Relaxed structures: Y2RhPd

In Y2RhPd, every Rh atom was replaced by Cu, Pt or Au. Each began in the structure of Y2RhPd, and the atoms and the lattice relaxed within its symmetry.

Y2RhPd (Fm-3m), relaxed in vdW-DF3-opt2 (Quantum ESPRESSO):
{"group": "Fm-3m", "cell": {"a": 6.882}, "sites": [["Pd", "4b", 0, 0, 0.5], ["Rh", "4a", 0, 0, 0], ["Y", "8c", 0.25, 0.25, 0.25]]}

Y2RhPd (Fm-3m), relaxed in MS2 (VASP):
{"group": "Fm-3m", "cell": {"a": 6.898}, "sites": [["Pd", "4b", 0, 0, 0.5], ["Rh", "4a", 0, 0, 0], ["Y", "8c", 0.25, 0.25, 0.25]]}

Y2CuPd (Fm-3m), relaxed in PBEsol (our DFT code):
{"group": "Fm-3m", "cell": {"a": 6.894}, "sites": [["Cu", "4a", 0, 0, 0], ["Pd", "4b", 0, 0, 0.5], ["Y", "8c", 0.25, 0.25, 0.25]]}

Y2CuPd (Fm-3m), relaxed in vdW-DF3-opt2 (Quantum ESPRESSO):
{"group": "Fm-3m", "cell": {"a": 6.921}, "sites": [["Cu", "4a", 0, 0, 0], ["Pd", "4b", 0, 0, 0.5], ["Y", "8c", 0.25, 0.25, 0.25]]}

Y2CuPd (Fm-3m), relaxed in MS2 (VASP):
{"group": "Fm-3m", "cell": {"a": 6.945}, "sites": [["Cu", "4a", 0, 0, 0], ["Pd", "4b", 0, 0, 0.5], ["Y", "8c", 0.25, 0.25, 0.25]]}

Y2PtPd (Fm-3m), relaxed in PBEsol (our DFT code):
{"group": "Fm-3m", "cell": {"a": 6.908}, "sites": [["Pd", "4b", 0, 0, 0.5], ["Pt", "4a", 0, 0, 0], ["Y", "8c", 0.25, 0.25, 0.25]]}

Y2PtPd (Fm-3m), relaxed in vdW-DF3-opt2 (Quantum ESPRESSO):
{"group": "Fm-3m", "cell": {"a": 6.94}, "sites": [["Pd", "4b", 0, 0, 0.5], ["Pt", "4a", 0, 0, 0], ["Y", "8c", 0.25, 0.25, 0.25]]}

Y2PtPd (Fm-3m), relaxed in MS2 (VASP):
{"group": "Fm-3m", "cell": {"a": 6.95}, "sites": [["Pd", "4b", 0, 0, 0.5], ["Pt", "4a", 0, 0, 0], ["Y", "8c", 0.25, 0.25, 0.25]]}

Y2AuPd (Fm-3m), relaxed in PBEsol (our DFT code):
{"group": "Fm-3m", "cell": {"a": 7.019}, "sites": [["Au", "4a", 0, 0, 0], ["Pd", "4b", 0, 0, 0.5], ["Y", "8c", 0.25, 0.25, 0.25]]}

Y2AuPd (Fm-3m), relaxed in vdW-DF3-opt2 (Quantum ESPRESSO):
{"group": "Fm-3m", "cell": {"a": 7.052}, "sites": [["Au", "4a", 0, 0, 0], ["Pd", "4b", 0, 0, 0.5], ["Y", "8c", 0.25, 0.25, 0.25]]}

Y2AuPd (Fm-3m), relaxed in MS2 (VASP):
{"group": "Fm-3m", "cell": {"a": 7.064}, "sites": [["Au", "4a", 0, 0, 0], ["Pd", "4b", 0, 0, 0.5], ["Y", "8c", 0.25, 0.25, 0.25]]}

Y2AuPd (Fm-3m), held on the lattice of Y2RhPd, relaxed in r2SCAN (our DFT code):
{"group": "Fm-3m", "cell": {"a": 6.915}, "sites": [["Au", "4a", 0, 0, 0], ["Pd", "4b", 0, 0, 0.5], ["Y", "8c", 0.25, 0.25, 0.25]]}

Y2AuPd (Fm-3m), held on the lattice of Y2RhPd, relaxed in PBEsol (our DFT code):
{"group": "Fm-3m", "cell": {"a": 6.847}, "sites": [["Au", "4a", 0, 0, 0], ["Pd", "4b", 0, 0, 0.5], ["Y", "8c", 0.25, 0.25, 0.25]]}

Y2AuPd (Fm-3m), held on the lattice of Y2RhPd, relaxed in vdW-DF3-opt2 (Quantum ESPRESSO):
{"group": "Fm-3m", "cell": {"a": 6.882}, "sites": [["Au", "4a", 0, 0, 0], ["Pd", "4b", 0, 0, 0.5], ["Y", "8c", 0.25, 0.25, 0.25]]}

Y2AuPd (Fm-3m), held on the lattice of Y2RhPd, relaxed in MS2 (VASP):
{"group": "Fm-3m", "cell": {"a": 6.898}, "sites": [["Au", "4a", 0, 0, 0], ["Pd", "4b", 0, 0, 0.5], ["Y", "8c", 0.25, 0.25, 0.25]]}
